Relaxed structures: TaNbSi2C4

Biaxial strain was applied to TaNbSi2C4 in the (10-10) plane. Positive strain is tensile. The atoms and the rest of the lattice relaxed, so that the only stress is the imposed one.

TaNbSi2C4 (P3m1), relaxed in r2SCAN (our DFT code):
{"group": "P3m1", "cell": {"a": 3.203, "c": 11.066}, "sites": [["C", "1a", 0, 0, 0.2376], ["C", "1b", "1/3", "2/3", 0.7398], ["C", "1c", "2/3", "1/3", 0.0131], ["C", "1c", "2/3", "1/3", 0.5148], ["Nb", "1a", 0, 0, 0.4348], ["Si", "1c", "2/3", "1/3", 0.1884], ["Si", "1c", "2/3", "1/3", 0.6885], ["Ta", "1b", "1/3", "2/3", 0.935]]}

TaNbSi2C4 (P3m1), relaxed in TM (VASP):
{"group": "P3m1", "cell": {"a": 3.183, "c": 11.062}, "sites": [["C", "1a", 0, 0, 0.2372], ["C", "1b", "1/3", "2/3", 0.7388], ["C", "1c", "2/3", "1/3", 0.0144], ["C", "1c", "2/3", "1/3", 0.5155], ["Nb", "1a", 0, 0, 0.4337], ["Si", "1c", "2/3", "1/3", 0.1893], ["Si", "1c", "2/3", "1/3", 0.6891], ["Ta", "1b", "1/3", "2/3", 0.9339]]}

TaNbSi2C4 (P3m1), relaxed in HSE06 (our DFT code):
{"group": "P3m1", "cell": {"a": 3.196, "c": 11.029}, "sites": [["C", "1a", 0, 0, 0.2384], ["C", "1b", "1/3", "2/3", 0.7394], ["C", "1c", "2/3", "1/3", 0.0131], ["C", "1c", "2/3", "1/3", 0.5136], ["Nb", "1a", 0, 0, 0.435], ["Si", "1c", "2/3", "1/3", 0.189], ["Si", "1c", "2/3", "1/3", 0.6884], ["Ta", "1b", "1/3", "2/3", 0.935]]}

TaNbSi2C4 (P3m1), relaxed in HSE12s (our DFT code):
{"group": "P3m1", "cell": {"a": 3.192, "c": 11.007}, "sites": [["C", "1a", 0, 0, 0.2385], ["C", "1b", "1/3", "2/3", 0.7393], ["C", "1c", "2/3", "1/3", 0.0132], ["C", "1c", "2/3", "1/3", 0.5135], ["Nb", "1a", 0, 0, 0.4352], ["Si", "1c", "2/3", "1/3", 0.1889], ["Si", "1c", "2/3", "1/3", 0.6882], ["Ta", "1b", "1/3", "2/3", 0.9351]]}

TaNbSi2C4 (P3m1), relaxed in LDA (SIESTA):
{"group": "P3m1", "cell": {"a": 3.175, "c": 11.028}, "sites": [["C", "1a", 0, 0, 0.2381], ["C", "1b", "1/3", "2/3", 0.7407], ["C", "1c", "2/3", "1/3", 0.0128], ["C", "1c", "2/3", "1/3", 0.5151], ["Nb", "1a", 0, 0, 0.4334], ["Si", "1c", "2/3", "1/3", 0.1889], ["Si", "1c", "2/3", "1/3", 0.6892], ["Ta", "1b", "1/3", "2/3", 0.9338]]}

TaNbSi2C4 (P3m1), -1.5% biaxial strain in the (10-10) plane, relaxed in r2SCAN (our DFT code):
{"group": "Cm", "cell": {"a": 5.596, "b": 3.155, "c": 10.902, "beta": 90.02}, "sites": [["C", "2a", 0.0022, 0, 0.2606], ["C", "2a", 0.1642, 0.5, 0.7626], ["C", "2a", 0.3308, 0, 0.4853], ["C", "2a", 0.336, 0, 0.9867], ["Nb", "2a", 0.1616, 0.5, 0.5652], ["Si", "2a", 0.3323, 0, 0.8114], ["Si", "2a", 0.3343, 0, 0.3113], ["Ta", "2a", 0.0053, 0, 0.0649]]}

TaNbSi2C4 (P3m1), -1.5% biaxial strain in the (10-10) plane, relaxed in PBEsol (our DFT code):
{"group": "Cm", "cell": {"a": 5.573, "b": 3.14, "c": 10.881, "beta": 90.02}, "sites": [["C", "2a", 0.0029, 0, 0.2607], ["C", "2a", 0.1635, 0.5, 0.7623], ["C", "2a", 0.3299, 0, 0.4856], ["C", "2a", 0.3368, 0, 0.9866], ["Nb", "2a", 0.1605, 0.5, 0.5659], ["Si", "2a", 0.332, 0, 0.8104], ["Si", "2a", 0.3346, 0, 0.3108], ["Ta", "2a", 0.0063, 0, 0.0656]]}

TaNbSi2C4 (P3m1), -1.5% biaxial strain in the (10-10) plane, relaxed in TM (VASP):
{"group": "Cm", "cell": {"a": 5.566, "b": 3.135, "c": 10.897, "beta": 90.01}, "sites": [["C", "2a", 0.0029, 0, 0.2616], ["C", "2a", 0.1635, 0.5, 0.7631], ["C", "2a", 0.3294, 0, 0.4847], ["C", "2a", 0.3374, 0, 0.9855], ["Nb", "2a", 0.1601, 0.5, 0.5662], ["Si", "2a", 0.3321, 0, 0.8104], ["Si", "2a", 0.3345, 0, 0.3107], ["Ta", "2a", 0.0067, 0, 0.0659]]}

TaNbSi2C4 (P3m1), -1.5% biaxial strain in the (10-10) plane, relaxed in HSE06 (our DFT code):
{"group": "Cm", "cell": {"a": 5.586, "b": 3.148, "c": 10.863, "beta": 90.02}, "sites": [["C", "2a", 0.0017, 0, 0.2609], ["C", "2a", 0.1647, 0.5, 0.7618], ["C", "2a", 0.3294, 0, 0.4865], ["C", "2a", 0.3374, 0, 0.9867], ["Nb", "2a", 0.1606, 0.5, 0.5649], ["Si", "2a", 0.3329, 0, 0.8109], ["Si", "2a", 0.3337, 0, 0.3115], ["Ta", "2a", 0.0063, 0, 0.0648]]}

TaNbSi2C4 (P3m1), -1.5% biaxial strain in the (10-10) plane, relaxed in HSE12s (our DFT code):
{"group": "Cm", "cell": {"a": 5.579, "b": 3.144, "c": 10.841, "beta": 90.01}, "sites": [["C", "2a", 0.0018, 0, 0.2611], ["C", "2a", 0.1647, 0.5, 0.7617], ["C", "2a", 0.3296, 0, 0.4866], ["C", "2a", 0.3371, 0, 0.9867], ["Nb", "2a", 0.1607, 0.5, 0.5647], ["Si", "2a", 0.3328, 0, 0.8109], ["Si", "2a", 0.3338, 0, 0.3117], ["Ta", "2a", 0.0061, 0, 0.0647]]}

TaNbSi2C4 (P3m1), -1.5% biaxial strain in the (10-10) plane, relaxed in LDA (SIESTA):
{"group": "Cm", "cell": {"a": 5.554, "b": 3.128, "c": 10.863, "beta": 90.01}, "sites": [["C", "2a", 0.0029, 0, 0.2599], ["C", "2a", 0.1636, 0.5, 0.7623], ["C", "2a", 0.3301, 0, 0.485], ["C", "2a", 0.3367, 0, 0.9871], ["Nb", "2a", 0.1605, 0.5, 0.5664], ["Si", "2a", 0.3322, 0, 0.8108], ["Si", "2a", 0.3344, 0, 0.3106], ["Ta", "2a", 0.0063, 0, 0.0659]]}

TaNbSi2C4 (P3m1), -3% biaxial strain in the (10-10) plane, relaxed in r2SCAN (our DFT code):
{"group": "Cm", "cell": {"a": 5.65, "b": 3.107, "c": 10.736, "beta": 90.04}, "sites": [["C", "2a", 0.0047, 0, 0.2611], ["C", "2a", 0.1613, 0.5, 0.7629], ["C", "2a", 0.3281, 0, 0.4855], ["C", "2a", 0.339, 0, 0.9867], ["Nb", "2a", 0.156, 0.5, 0.565], ["Si", "2a", 0.3311, 0, 0.8111], ["Si", "2a", 0.3354, 0, 0.3111], ["Ta", "2a", 0.011, 0, 0.0646]]}

TaNbSi2C4 (P3m1), -3% biaxial strain in the (10-10) plane, relaxed in PBEsol (our DFT code):
{"group": "Cm", "cell": {"a": 5.631, "b": 3.092, "c": 10.715, "beta": 90.04}, "sites": [["C", "2a", 0.0061, 0, 0.2613], ["C", "2a", 0.16, 0.5, 0.7627], ["C", "2a", 0.3265, 0, 0.4858], ["C", "2a", 0.3405, 0, 0.9865], ["Nb", "2a", 0.1541, 0.5, 0.5657], ["Si", "2a", 0.3306, 0, 0.81], ["Si", "2a", 0.336, 0, 0.3106], ["Ta", "2a", 0.0129, 0, 0.0653]]}

TaNbSi2C4 (P3m1), -3% biaxial strain in the (10-10) plane, relaxed in TM (VASP):
{"group": "Cm", "cell": {"a": 5.623, "b": 3.087, "c": 10.731, "beta": 90.04}, "sites": [["C", "2a", 0.0063, 0, 0.2622], ["C", "2a", 0.1598, 0.5, 0.7634], ["C", "2a", 0.3257, 0, 0.485], ["C", "2a", 0.3413, 0, 0.9855], ["Nb", "2a", 0.1535, 0.5, 0.566], ["Si", "2a", 0.3305, 0, 0.8099], ["Si", "2a", 0.3361, 0, 0.3104], ["Ta", "2a", 0.0135, 0, 0.0656]]}

TaNbSi2C4 (P3m1), -3% biaxial strain in the (10-10) plane, relaxed in HSE06 (our DFT code):
{"group": "Cm", "cell": {"a": 5.639, "b": 3.1, "c": 10.697, "beta": 90.03}, "sites": [["C", "2a", 0.0042, 0, 0.2614], ["C", "2a", 0.162, 0.5, 0.7621], ["C", "2a", 0.3264, 0, 0.4867], ["C", "2a", 0.3406, 0, 0.9867], ["Nb", "2a", 0.155, 0.5, 0.5648], ["Si", "2a", 0.3319, 0, 0.8105], ["Si", "2a", 0.3347, 0, 0.3113], ["Ta", "2a", 0.0121, 0, 0.0645]]}

TaNbSi2C4 (P3m1), -3% biaxial strain in the (10-10) plane, relaxed in HSE12s (our DFT code):
{"group": "Cm", "cell": {"a": 5.631, "b": 3.097, "c": 10.675, "beta": 90.03}, "sites": [["C", "2a", 0.004, 0, 0.2615], ["C", "2a", 0.1621, 0.5, 0.762], ["C", "2a", 0.3268, 0, 0.4869], ["C", "2a", 0.3402, 0, 0.9867], ["Nb", "2a", 0.1553, 0.5, 0.5646], ["Si", "2a", 0.3318, 0, 0.8106], ["Si", "2a", 0.3346, 0, 0.3114], ["Ta", "2a", 0.0117, 0, 0.0644]]}

TaNbSi2C4 (P3m1), -3% biaxial strain in the (10-10) plane, relaxed in LDA (SIESTA):
{"group": "Cm", "cell": {"a": 5.612, "b": 3.08, "c": 10.697, "beta": 90.04}, "sites": [["C", "2a", 0.0063, 0, 0.2605], ["C", "2a", 0.1599, 0.5, 0.7629], ["C", "2a", 0.3269, 0, 0.4852], ["C", "2a", 0.34, 0, 0.987], ["Nb", "2a", 0.1542, 0.5, 0.5661], ["Si", "2a", 0.3306, 0, 0.8105], ["Si", "2a", 0.3361, 0, 0.3103], ["Ta", "2a", 0.0127, 0, 0.0656]]}

TaNbSi2C4 (P3m1), -4.5% biaxial strain in the (10-10) plane, relaxed in r2SCAN (our DFT code):
{"group": "Cm", "cell": {"a": 5.709, "b": 3.059, "c": 10.57, "beta": 90.07}, "sites": [["C", "2a", 0.0079, 0, 0.2616], ["C", "2a", 0.1577, 0.5, 0.7634], ["C", "2a", 0.3262, 0, 0.4859], ["C", "2a", 0.3412, 0, 0.9868], ["Nb", "2a", 0.1509, 0.5, 0.5647], ["Si", "2a", 0.3293, 0, 0.8106], ["Si", "2a", 0.3371, 0, 0.3107], ["Ta", "2a", 0.0163, 0, 0.0642]]}

TaNbSi2C4 (P3m1), -4.5% biaxial strain in the (10-10) plane, relaxed in PBEsol (our DFT code):
{"group": "Cm", "cell": {"a": 5.693, "b": 3.044, "c": 10.55, "beta": 90.07}, "sites": [["C", "2a", 0.0098, 0, 0.2619], ["C", "2a", 0.1559, 0.5, 0.7633], ["C", "2a", 0.3239, 0, 0.4862], ["C", "2a", 0.3434, 0, 0.9866], ["Nb", "2a", 0.1483, 0.5, 0.5654], ["Si", "2a", 0.3286, 0, 0.8095], ["Si", "2a", 0.3378, 0, 0.3102], ["Ta", "2a", 0.0189, 0, 0.0649]]}

TaNbSi2C4 (P3m1), -4.5% biaxial strain in the (10-10) plane, relaxed in TM (VASP):
{"group": "Cm", "cell": {"a": 5.685, "b": 3.039, "c": 10.565, "beta": 90.07}, "sites": [["C", "2a", 0.0099, 0, 0.2628], ["C", "2a", 0.1557, 0.5, 0.764], ["C", "2a", 0.3229, 0, 0.4853], ["C", "2a", 0.3444, 0, 0.9855], ["Nb", "2a", 0.1477, 0.5, 0.5657], ["Si", "2a", 0.3286, 0, 0.8093], ["Si", "2a", 0.3377, 0, 0.31], ["Ta", "2a", 0.0196, 0, 0.0652]]}

TaNbSi2C4 (P3m1), -4.5% biaxial strain in the (10-10) plane, relaxed in HSE06 (our DFT code):
{"group": "Cm", "cell": {"a": 5.698, "b": 3.052, "c": 10.532, "beta": 90.06}, "sites": [["C", "2a", 0.0072, 0, 0.2619], ["C", "2a", 0.1586, 0.5, 0.7626], ["C", "2a", 0.324, 0, 0.4871], ["C", "2a", 0.3432, 0, 0.9869], ["Nb", "2a", 0.1496, 0.5, 0.5645], ["Si", "2a", 0.3303, 0, 0.8101], ["Si", "2a", 0.3362, 0, 0.311], ["Ta", "2a", 0.0177, 0, 0.0641]]}

TaNbSi2C4 (P3m1), -4.5% biaxial strain in the (10-10) plane, relaxed in HSE12s (our DFT code):
{"group": "Cm", "cell": {"a": 5.689, "b": 3.049, "c": 10.51, "beta": 90.06}, "sites": [["C", "2a", 0.007, 0, 0.262], ["C", "2a", 0.1588, 0.5, 0.7625], ["C", "2a", 0.3243, 0, 0.4872], ["C", "2a", 0.3429, 0, 0.9868], ["Nb", "2a", 0.1499, 0.5, 0.5643], ["Si", "2a", 0.3303, 0, 0.8101], ["Si", "2a", 0.3361, 0, 0.3111], ["Ta", "2a", 0.0174, 0, 0.064]]}

TaNbSi2C4 (P3m1), -4.5% biaxial strain in the (10-10) plane, relaxed in LDA (SIESTA):
{"group": "Cm", "cell": {"a": 5.676, "b": 3.032, "c": 10.532, "beta": 90.07}, "sites": [["C", "2a", 0.0102, 0, 0.2612], ["C", "2a", 0.1555, 0.5, 0.7635], ["C", "2a", 0.3243, 0, 0.4855], ["C", "2a", 0.3431, 0, 0.9871], ["Nb", "2a", 0.1482, 0.5, 0.5658], ["Si", "2a", 0.3285, 0, 0.8099], ["Si", "2a", 0.338, 0, 0.3098], ["Ta", "2a", 0.0189, 0, 0.0651]]}

TaNbSi2C4 (P3m1), -4.5% biaxial strain in the (10-10) plane, other dimensions held, relaxed in r2SCAN (our DFT code):
{"group": "Cm", "cell": {"a": 5.548, "b": 3.059, "c": 10.57, "beta": 90.0}, "sites": [["C", "2a", 0.0054, 0, 0.2621], ["C", "2a", 0.1609, 0.5, 0.7636], ["C", "2a", 0.3268, 0, 0.4848], ["C", "2a", 0.3402, 0, 0.9855], ["Nb", "2a", 0.1548, 0.5, 0.5658], ["Si", "2a", 0.3313, 0, 0.8104], ["Si", "2a", 0.3353, 0, 0.3105], ["Ta", "2a", 0.0121, 0, 0.0653]]}

TaNbSi2C4 (P3m1), -4.5% biaxial strain in the (10-10) plane, other dimensions held, relaxed in PBEsol (our DFT code):
{"group": "Cm", "cell": {"a": 5.521, "b": 3.044, "c": 10.55, "beta": 90.0}, "sites": [["C", "2a", 0.0066, 0, 0.2624], ["C", "2a", 0.1598, 0.5, 0.7635], ["C", "2a", 0.3247, 0, 0.4849], ["C", "2a", 0.3422, 0, 0.9852], ["Nb", "2a", 0.1526, 0.5, 0.5666], ["Si", "2a", 0.3307, 0, 0.8094], ["Si", "2a", 0.3359, 0, 0.31], ["Ta", "2a", 0.0142, 0, 0.0661]]}

TaNbSi2C4 (P3m1), -4.5% biaxial strain in the (10-10) plane, other dimensions held, relaxed in TM (VASP):
{"group": "Cm", "cell": {"a": 5.513, "b": 3.039, "c": 10.565, "beta": 90.0}, "sites": [["C", "2a", 0.0069, 0, 0.2633], ["C", "2a", 0.1595, 0.5, 0.7641], ["C", "2a", 0.3236, 0, 0.4841], ["C", "2a", 0.3434, 0, 0.9841], ["Nb", "2a", 0.1518, 0.5, 0.5669], ["Si", "2a", 0.3304, 0, 0.8092], ["Si", "2a", 0.3361, 0, 0.3099], ["Ta", "2a", 0.0151, 0, 0.0664]]}

TaNbSi2C4 (P3m1), -4.5% biaxial strain in the (10-10) plane, other dimensions held, relaxed in HSE06 (our DFT code):
{"group": "Cm", "cell": {"a": 5.536, "b": 3.052, "c": 10.532, "beta": 90.0}, "sites": [["C", "2a", 0.0047, 0, 0.2623], ["C", "2a", 0.1616, 0.5, 0.7627], ["C", "2a", 0.3249, 0, 0.486], ["C", "2a", 0.342, 0, 0.9856], ["Nb", "2a", 0.1535, 0.5, 0.5655], ["Si", "2a", 0.332, 0, 0.81], ["Si", "2a", 0.3346, 0, 0.3108], ["Ta", "2a", 0.0134, 0, 0.0651]]}

TaNbSi2C4 (P3m1), -4.5% biaxial strain in the (10-10) plane, other dimensions held, relaxed in HSE12s (our DFT code):
{"group": "Cm", "cell": {"a": 5.529, "b": 3.049, "c": 10.51, "beta": 90.0}, "sites": [["C", "2a", 0.0046, 0, 0.2624], ["C", "2a", 0.1617, 0.5, 0.7626], ["C", "2a", 0.3253, 0, 0.4861], ["C", "2a", 0.3416, 0, 0.9856], ["Nb", "2a", 0.1539, 0.5, 0.5653], ["Si", "2a", 0.332, 0, 0.81], ["Si", "2a", 0.3345, 0, 0.311], ["Ta", "2a", 0.013, 0, 0.065]]}

TaNbSi2C4 (P3m1), -4.5% biaxial strain in the (10-10) plane, other dimensions held, relaxed in LDA (SIESTA):
{"group": "Cm", "cell": {"a": 5.5, "b": 3.032, "c": 10.532, "beta": 90.0}, "sites": [["C", "2a", 0.0067, 0, 0.2616], ["C", "2a", 0.1597, 0.5, 0.7638], ["C", "2a", 0.3246, 0, 0.4841], ["C", "2a", 0.3423, 0, 0.9855], ["Nb", "2a", 0.1524, 0.5, 0.5671], ["Si", "2a", 0.3307, 0, 0.8098], ["Si", "2a", 0.3359, 0, 0.3097], ["Ta", "2a", 0.0143, 0, 0.0664]]}
